Crystal record: KNaGa2Te4 (I422)

This crystal was modelled from KNaAl2Te4 (I422; itself made from KInTe2 by substitution) by replacing Al by Ga.

We optimised the atoms and lattice with plane-wave PBEsol in our DFT code, keeping the symmetry. We then ran G0W0@PBE (VASP) and the hybrid HSE06 (our DFT code) on the result. For comparison we relaxed it with the machine-learned potential PET-OMAD-S+D3(BJ).

Computing times, on virtual CPUs of a shared Intel Xeon (Granite Rapids) server
Method | k-points | One run
PBEsol (our DFT code) | 5×5×5 | 79 s on 1 CPU
HSE06 (our DFT code) | 3×3×3 | 1.9 min on 2 CPUs
G0W0@PBE (VASP) | 2×2×2 | not given
PET-OMAD-S+D3(BJ) | n/a | under 1 s on 1 CPU
One run is the wall time to compute the 8-atom cell from scratch, at fixed geometry with those k-points, plus any analysis of its bands, orbitals and charges, which differs between methods.

The G0W0@PBE k-mesh misses a band edge, which was reached by a step of 0.22 eV along the PBEsol bands. Spin-orbit coupling is left out of the properties listed below, though the crystal holds Te. In PBEsol, the valence edge lies off the points of symmetry and was only roughly located, which at times puts the hole mass 10% or more off.

The crystal is tetragonal (I422). Its primitive cell in extended XYZ format, in Å:
8
Lattice="3.4194 -4.1419 4.1419 3.4194 4.1419 -4.1419 -3.4194 4.1419 4.1419" pbc="T T T"
Na 3.419 0 0
Ga 0 0 4.142
Ga 0 4.142 0
K 0 0 0
Te 1.71 5.575 -1.434
Te 1.71 -1.434 2.708
Te 1.71 1.434 5.575
Te 1.71 2.708 1.434

Ga has 4 Te at 2.65 Å.

Band gap (eV): PBEsol gives 0.33, G0W0@PBE gives 1.10, HSE06 gives 1.05
Formation energy (eV/atom): PBEsol gives −0.612, PET-OMAD-S+D3(BJ) gives −0.613
Volume per atom (Å³): PBEsol gives 29.33, PET-OMAD-S+D3(BJ) gives 26.82
Bulk modulus (GPa): PBEsol gives 23, PET-OMAD-S+D3(BJ) gives 28
Harmonic-mean electron mass (m_e): PBEsol gives 0.223
Harmonic-mean hole mass (m_e): PBEsol gives 0.50
Shear modulus (GPa): PBEsol gives 13, PET-OMAD-S+D3(BJ) gives 20

In PBEsol the gap is indirect; the valence edge is mainly Te p; the conduction edge is mainly Ga s and Te p.

At 0 K, PBEsol finds no imaginary vibration at the zone centre.